HfVNb2N4 (Pmm2)

This crystal was modelled from HfTiNb2N4 (Pmm2; itself made from HfN by substitution) by replacing Ti by V.

Method
Structure relaxed by r2SCAN in the program VASP. Relaxed separately: PBEsol (VASP) and the machine-learned potential MACE-MPA-0.

Computing times, on virtual CPUs of a shared server
Method | k-points | One run
r2SCAN (VASP) | 12×7×7 | not given
r2SCAN (GPAW) | 12×7×7 | 4.4 min on 8 CPUs
PBEsol (VASP) | 12×7×7 | not given
SCAN (VASP) | 12×7×7 | not given
MACE-MPA-0 | n/a | under 1 s on 1 CPU
One run is the wall time to compute the 8-atom cell from scratch, at fixed geometry with those k-points, plus any analysis of its bands, orbitals and charges, which differs between methods.

The density of states is a broadened average over interpolated bands, and can be 20% or more from the value at the Fermi level itself. The k-mesh alone can make changes of about 3% in the density of states, so its trend here is hardly resolved.

Structure
{"space_group": "Pmm2 (No. 25)", "abc_angstrom": [2.97, 5.452, 5.118], "angles": [90, 90, 90], "sites": [["N", "2g", 0, 0.258, 0.993], ["N", "2h", 0.5, 0.2618, 0.5057], ["V", "1b", 0, 0.5, 0.6644], ["Nb", "1c", 0.5, 0, 0.8349], ["Nb", "1d", 0.5, 0.5, 0.1665], ["Hf", "1a", 0, 0, 0.3368]]}

Stability
At 0 K, MACE-MPA-0 finds it unstable, with imaginary vibration in a supercell of 64 atoms (down to 60i cm⁻¹).

Properties
Formation energy (eV/atom): r2SCAN gives −1.417, PBEsol gives −1.424, MACE-MPA-0 gives −1.173
Volume per atom (Å³): r2SCAN gives 10.36, PBEsol gives 10.15, MACE-MPA-0 gives 10.51
Bulk modulus (GPa): MACE-MPA-0 gives 253
Density of states at E_F (states/eV per atom): r2SCAN gives 0.43, PBEsol gives 0.42

It has no band gap in r2SCAN, and the states at the Fermi level are mainly Nb d and V d.